Relaxed structures: Nb4AsP3

Biaxial strain was applied to Nb4AsP3 in the (001) plane. Positive strain is tensile. Indices refer to the conventional cell of the ordered crystal (Cm). On the tetragonal axes of the simpler crystal in which P and As aren't told apart, (001) is of the type {101}. The atoms and the rest of the lattice relaxed, so that the only stress is the imposed one.

Nb4AsP3 (Cm), relaxed in LDA:
{"group": "Cm", "cell": {"a": 11.787, "b": 3.317, "c": 6.696, "beta": 106.49}, "sites": [["As", "2a", 0.0807, 0, 0.0404], ["Nb", "2a", 0.2517, 0, 0.379], ["Nb", "2a", 0.2528, 0, 0.8731], ["Nb", "2a", 0.4978, 0, 0.2577], ["Nb", "2a", 0.4988, 0, 0.7407], ["P", "2a", 0.0843, 0, 0.5421], ["P", "2a", 0.3315, 0.5, 0.1667], ["P", "2a", 0.333, 0.5, 0.6655]]}

Nb4AsP3 (Cm), +1% biaxial strain in the (001) plane, relaxed in LDA:
{"group": "Cm", "cell": {"a": 11.905, "b": 3.35, "c": 6.642, "beta": 106.59}, "sites": [["As", "2a", 0.4192, 0.5, 0.96], ["Nb", "2a", 0.0018, 0.5, 0.2605], ["Nb", "2a", 0.0027, 0.5, 0.7438], ["Nb", "2a", 0.2472, 0.5, 0.1263], ["Nb", "2a", 0.2481, 0.5, 0.6206], ["P", "2a", 0.1666, 0, 0.3332], ["P", "2a", 0.1679, 0, 0.8321], ["P", "2a", 0.4159, 0.5, 0.4583]]}

Nb4AsP3 (Cm), +2% biaxial strain in the (001) plane, relaxed in LDA:
{"group": "Cm", "cell": {"a": 12.023, "b": 3.384, "c": 6.591, "beta": 106.71}, "sites": [["As", "2a", 0.4192, 0.5, 0.9603], ["Nb", "2a", 0.0024, 0.5, 0.2616], ["Nb", "2a", 0.0032, 0.5, 0.7454], ["Nb", "2a", 0.2472, 0.5, 0.1258], ["Nb", "2a", 0.2479, 0.5, 0.6201], ["P", "2a", 0.1661, 0, 0.332], ["P", "2a", 0.1674, 0, 0.8309], ["P", "2a", 0.4161, 0.5, 0.4587]]}

Nb4AsP3 (Cm), +3% biaxial strain in the (001) plane, relaxed in LDA:
{"group": "Cm", "cell": {"a": 12.141, "b": 3.417, "c": 6.543, "beta": 106.82}, "sites": [["As", "2a", 0.4191, 0.5, 0.9606], ["Nb", "2a", 0.003, 0.5, 0.2626], ["Nb", "2a", 0.0037, 0.5, 0.7469], ["Nb", "2a", 0.2471, 0.5, 0.1251], ["Nb", "2a", 0.2477, 0.5, 0.6196], ["P", "2a", 0.1657, 0, 0.3309], ["P", "2a", 0.1669, 0, 0.83], ["P", "2a", 0.4163, 0.5, 0.459]]}

Nb4AsP3 (Cm), +3% biaxial strain in the (001) plane, other dimensions held, relaxed in LDA:
{"group": "Cm", "cell": {"a": 12.14, "b": 3.417, "c": 6.712, "beta": 106.96}, "sites": [["As", "2a", 0.4191, 0.5, 0.9603], ["Nb", "2a", 0.0022, 0.5, 0.2619], ["Nb", "2a", 0.003, 0.5, 0.7451], ["Nb", "2a", 0.2472, 0.5, 0.126], ["Nb", "2a", 0.2479, 0.5, 0.6198], ["P", "2a", 0.1664, 0, 0.3322], ["P", "2a", 0.1675, 0, 0.8309], ["P", "2a", 0.4161, 0.5, 0.4586]]}
